Relaxed structures: TaNbRu4Co2

In TaNbRu4Co2, one Ta atom in 4 was replaced by Zr or Pb. All runs used one cell of 32 atoms, in which the atoms and the lattice relaxed.

TaNbRu4Co2 (Pmm2), relaxed in BEEF-vdW (VASP):
{"group": "Pmm2", "cell": {"a": 3.826, "b": 3.85, "c": 7.614}, "sites": [["Co", "1c", 0.5, 0, 0.2442], ["Co", "1d", 0.5, 0.5, 0.0056], ["Nb", "1a", 0, 0, 0.0058], ["Ru", "1b", 0, 0.5, 0.2445], ["Ru", "1b", 0, 0.5, 0.7565], ["Ru", "1c", 0.5, 0, 0.7566], ["Ru", "1d", 0.5, 0.5, 0.4914], ["Ta", "1a", 0, 0, 0.4953]]}

TaNbRu4Co2 (Pmm2), relaxed in r2SCAN+rVV10 (our DFT code):
{"group": "Pmm2", "cell": {"a": 3.779, "b": 3.802, "c": 7.525}, "sites": [["Co", "1c", 0.5, 0, 0.2438], ["Co", "1d", 0.5, 0.5, 0.0061], ["Nb", "1a", 0, 0, 0.006], ["Ru", "1b", 0, 0.5, 0.2446], ["Ru", "1b", 0, 0.5, 0.7567], ["Ru", "1c", 0.5, 0, 0.757], ["Ru", "1d", 0.5, 0.5, 0.4905], ["Ta", "1a", 0, 0, 0.4953]]}

TaNbRu4Co2 (Pmm2), relaxed in HSE06 (our DFT code):
{"group": "Pmm2", "cell": {"a": 3.775, "b": 3.799, "c": 7.492}, "sites": [["Co", "1c", 0.5, 0, 0.2412], ["Co", "1d", 0.5, 0.5, 0.0053], ["Nb", "1a", 0, 0, 0.0057], ["Ru", "1b", 0, 0.5, 0.246], ["Ru", "1b", 0, 0.5, 0.7579], ["Ru", "1c", 0.5, 0, 0.7582], ["Ru", "1d", 0.5, 0.5, 0.4885], ["Ta", "1a", 0, 0, 0.4972]]}

Zr substituting for Ta in TaNbRu4Co2 (Pmm2), 1 in 4, relaxed in r2SCAN (our DFT code):
{"group": "Fmm2", "cell": {"a": 7.643, "b": 15.184, "c": 15.135}, "sites": [["Co", "8c", 0, 0.1254, 0.1215], ["Co", "8c", 0, 0.1271, 0.6201], ["Co", "16e", 0.2496, 0.1253, 0.5031], ["Nb", "4a", 0, 0, 0.0024], ["Nb", "4a", 0, 0, 0.5043], ["Nb", "8c", 0, 0.2496, 0.0027], ["Ru", "8b", 0.25, 0.25, 0.122], ["Ru", "8b", 0.25, 0.25, 0.378], ["Ru", "8c", 0, 0.1251, 0.3788], ["Ru", "8c", 0, 0.1266, 0.8805], ["Ru", "8d", 0.245, 0, 0.3807], ["Ru", "8d", 0.2456, 0, 0.1207], ["Ru", "16e", 0.2447, 0.127, 0.2452], ["Ta", "4a", 0, 0, 0.2478], ["Ta", "8c", 0, 0.2484, 0.7472], ["Zr", "4a", 0, 0, 0.7478]]}

Zr substituting for Ta in TaNbRu4Co2 (Pmm2), 1 in 4, relaxed in PBEsol (our DFT code):
{"group": "Fmm2", "cell": {"a": 7.61, "b": 15.101, "c": 15.065}, "sites": [["Co", "8c", 0, 0.1253, 0.8781], ["Co", "8c", 0, 0.127, 0.3797], ["Co", "16e", 0.2497, 0.1252, 0.4971], ["Nb", "4a", 0, 0, 0.4958], ["Nb", "4a", 0, 0, 0.9975], ["Nb", "8c", 0, 0.2497, 0.9972], ["Ru", "8b", 0.25, 0.25, 0.122], ["Ru", "8b", 0.25, 0.25, 0.378], ["Ru", "8c", 0, 0.1251, 0.6215], ["Ru", "8c", 0, 0.1264, 0.1198], ["Ru", "8d", 0.2457, 0, 0.6196], ["Ru", "8d", 0.246, 0, 0.8793], ["Ru", "16e", 0.2452, 0.1267, 0.7543], ["Ta", "4a", 0, 0, 0.7523], ["Ta", "8c", 0, 0.2486, 0.2529], ["Zr", "4a", 0, 0, 0.2525]]}

Zr substituting for Ta in TaNbRu4Co2 (Pmm2), 1 in 4, relaxed in BEEF-vdW (VASP):
{"group": "Fmm2", "cell": {"a": 7.719, "b": 15.324, "c": 15.272}, "sites": [["Co", "8c", 0, 0.1254, 0.8783], ["Co", "8c", 0, 0.1269, 0.3798], ["Co", "16e", 0.2496, 0.1253, 0.4971], ["Nb", "4a", 0, 0, 0.4958], ["Nb", "4a", 0, 0, 0.9976], ["Nb", "8c", 0, 0.2497, 0.9973], ["Ru", "8b", 0.25, 0.25, 0.122], ["Ru", "8b", 0.25, 0.25, 0.3779], ["Ru", "8c", 0, 0.1251, 0.6214], ["Ru", "8c", 0, 0.1265, 0.1198], ["Ru", "8d", 0.2455, 0, 0.6196], ["Ru", "8d", 0.2456, 0, 0.8793], ["Ru", "16e", 0.2449, 0.1268, 0.7543], ["Ta", "4a", 0, 0, 0.7522], ["Ta", "8c", 0, 0.2485, 0.2527], ["Zr", "4a", 0, 0, 0.2525]]}

Zr substituting for Ta in TaNbRu4Co2 (Pmm2), 1 in 4, relaxed in r2SCAN+rVV10 (our DFT code):
{"group": "Fmm2", "cell": {"a": 7.624, "b": 15.129, "c": 15.099}, "sites": [["Co", "8c", 0, 0.1254, 0.8785], ["Co", "8c", 0, 0.127, 0.3799], ["Co", "16e", 0.2496, 0.1253, 0.4969], ["Nb", "4a", 0, 0, 0.4956], ["Nb", "4a", 0, 0, 0.9975], ["Nb", "8c", 0, 0.2496, 0.9972], ["Ru", "8b", 0.25, 0.25, 0.122], ["Ru", "8b", 0.25, 0.25, 0.378], ["Ru", "8c", 0, 0.1251, 0.6212], ["Ru", "8c", 0, 0.1265, 0.1196], ["Ru", "8d", 0.2452, 0, 0.6194], ["Ru", "8d", 0.2458, 0, 0.8793], ["Ru", "16e", 0.2449, 0.1269, 0.7548], ["Ta", "4a", 0, 0, 0.7523], ["Ta", "8c", 0, 0.2485, 0.2529], ["Zr", "4a", 0, 0, 0.2522]]}

Zr substituting for Ta in TaNbRu4Co2 (Pmm2), 1 in 4, relaxed in HSE06 (our DFT code):
{"group": "Fmm2", "cell": {"a": 7.614, "b": 15.11, "c": 15.037}, "sites": [["Co", "8c", 0, 0.1255, 0.1199], ["Co", "8c", 0, 0.1268, 0.6192], ["Co", "16e", 0.2492, 0.1256, 0.5028], ["Nb", "4a", 0, 0, 0.0025], ["Nb", "4a", 0, 0, 0.5044], ["Nb", "8c", 0, 0.2493, 0.0025], ["Ru", "8b", 0.25, 0.25, 0.1227], ["Ru", "8b", 0.25, 0.25, 0.3786], ["Ru", "8c", 0, 0.1249, 0.3795], ["Ru", "8c", 0, 0.1264, 0.881], ["Ru", "8d", 0.2443, 0, 0.3812], ["Ru", "8d", 0.2458, 0, 0.1212], ["Ru", "16e", 0.2444, 0.127, 0.2443], ["Ta", "4a", 0, 0, 0.2484], ["Ta", "8c", 0, 0.248, 0.7481], ["Zr", "4a", 0, 0, 0.7482]]}

Pb substituting for Ta in TaNbRu4Co2 (Pmm2), 1 in 4, relaxed in r2SCAN (our DFT code):
{"group": "Fmm2", "cell": {"a": 7.663, "b": 15.202, "c": 15.153}, "sites": [["Co", "8c", 0, 0.1251, 0.8778], ["Co", "8c", 0, 0.1276, 0.3807], ["Co", "16e", 0.25, 0.1253, 0.9969], ["Nb", "4a", 0, 0, 0.498], ["Nb", "4a", 0, 0, 0.9961], ["Nb", "8c", 0, 0.2497, 0.9971], ["Pb", "4a", 0, 0, 0.2537], ["Ru", "8b", 0.25, 0.25, 0.1219], ["Ru", "8b", 0.25, 0.25, 0.3776], ["Ru", "8c", 0, 0.125, 0.6212], ["Ru", "8c", 0, 0.127, 0.1197], ["Ru", "8d", 0.2434, 0, 0.8802], ["Ru", "8d", 0.2446, 0, 0.6188], ["Ru", "16e", 0.2454, 0.1269, 0.7545], ["Ta", "4a", 0, 0, 0.7519], ["Ta", "8c", 0, 0.2482, 0.7525]]}

Pb substituting for Ta in TaNbRu4Co2 (Pmm2), 1 in 4, relaxed in PBEsol (our DFT code):
{"group": "Fmm2", "cell": {"a": 7.63, "b": 15.124, "c": 15.087}, "sites": [["Co", "8c", 0, 0.125, 0.8774], ["Co", "8c", 0, 0.1277, 0.3805], ["Co", "16e", 0.2499, 0.1252, 0.4971], ["Nb", "4a", 0, 0, 0.4977], ["Nb", "4a", 0, 0, 0.9965], ["Nb", "8c", 0, 0.2498, 0.997], ["Pb", "4a", 0, 0, 0.2538], ["Ru", "8b", 0.25, 0.25, 0.122], ["Ru", "8b", 0.25, 0.25, 0.3776], ["Ru", "8c", 0, 0.125, 0.6215], ["Ru", "8c", 0, 0.1271, 0.12], ["Ru", "8d", 0.2434, 0, 0.8804], ["Ru", "8d", 0.2447, 0, 0.6189], ["Ru", "16e", 0.2454, 0.1269, 0.7539], ["Ta", "4a", 0, 0, 0.752], ["Ta", "8c", 0, 0.2488, 0.7527]]}

Pb substituting for Ta in TaNbRu4Co2 (Pmm2), 1 in 4, relaxed in BEEF-vdW (VASP):
{"group": "Fmm2", "cell": {"a": 7.739, "b": 15.352, "c": 15.303}, "sites": [["Co", "8c", 0, 0.1252, 0.8776], ["Co", "8c", 0, 0.1278, 0.3807], ["Co", "16e", 0.2499, 0.1253, 0.4971], ["Nb", "4a", 0, 0, 0.498], ["Nb", "4a", 0, 0, 0.9963], ["Nb", "8c", 0, 0.2497, 0.9971], ["Pb", "4a", 0, 0, 0.2539], ["Ru", "8b", 0.25, 0.25, 0.122], ["Ru", "8b", 0.25, 0.25, 0.3776], ["Ru", "8c", 0, 0.1251, 0.6213], ["Ru", "8c", 0, 0.1272, 0.1197], ["Ru", "8d", 0.2427, 0, 0.8806], ["Ru", "8d", 0.2443, 0, 0.6188], ["Ru", "16e", 0.2447, 0.1271, 0.7539], ["Ta", "4a", 0, 0, 0.752], ["Ta", "8c", 0, 0.2486, 0.7525]]}

Pb substituting for Ta in TaNbRu4Co2 (Pmm2), 1 in 4, relaxed in r2SCAN+rVV10 (our DFT code):
{"group": "Fmm2", "cell": {"a": 7.641, "b": 15.148, "c": 15.118}, "sites": [["Co", "8c", 0, 0.1251, 0.8777], ["Co", "8c", 0, 0.1274, 0.3806], ["Co", "16e", 0.25, 0.1253, 0.4968], ["Nb", "4a", 0, 0, 0.4979], ["Nb", "4a", 0, 0, 0.9961], ["Nb", "8c", 0, 0.2497, 0.997], ["Pb", "4a", 0, 0, 0.2537], ["Ru", "8b", 0.25, 0.25, 0.1219], ["Ru", "8b", 0.25, 0.25, 0.3777], ["Ru", "8c", 0, 0.1251, 0.6212], ["Ru", "8c", 0, 0.1269, 0.1199], ["Ru", "8d", 0.2436, 0, 0.8802], ["Ru", "8d", 0.2449, 0, 0.6189], ["Ru", "16e", 0.2456, 0.1268, 0.7545], ["Ta", "4a", 0, 0, 0.7519], ["Ta", "8c", 0, 0.2483, 0.7525]]}

Pb substituting for Ta in TaNbRu4Co2 (Pmm2), 1 in 4, relaxed in HSE06 (our DFT code):
{"group": "Fmm2", "cell": {"a": 7.633, "b": 15.125, "c": 15.054}, "sites": [["Co", "8c", 0, 0.1253, 0.8791], ["Co", "8c", 0, 0.127, 0.3815], ["Co", "16e", 0.2498, 0.1256, 0.9971], ["Nb", "4a", 0, 0, 0.498], ["Nb", "4a", 0, 0, 0.9961], ["Nb", "8c", 0, 0.2494, 0.9973], ["Pb", "4a", 0, 0, 0.2533], ["Ru", "8b", 0.25, 0.25, 0.1212], ["Ru", "8b", 0.25, 0.25, 0.377], ["Ru", "8c", 0, 0.125, 0.62], ["Ru", "8c", 0, 0.1268, 0.1194], ["Ru", "8d", 0.2436, 0, 0.8794], ["Ru", "8d", 0.2443, 0, 0.6185], ["Ru", "16e", 0.2458, 0.1267, 0.7558], ["Ta", "4a", 0, 0, 0.7513], ["Ta", "8c", 0, 0.2477, 0.7515]]}
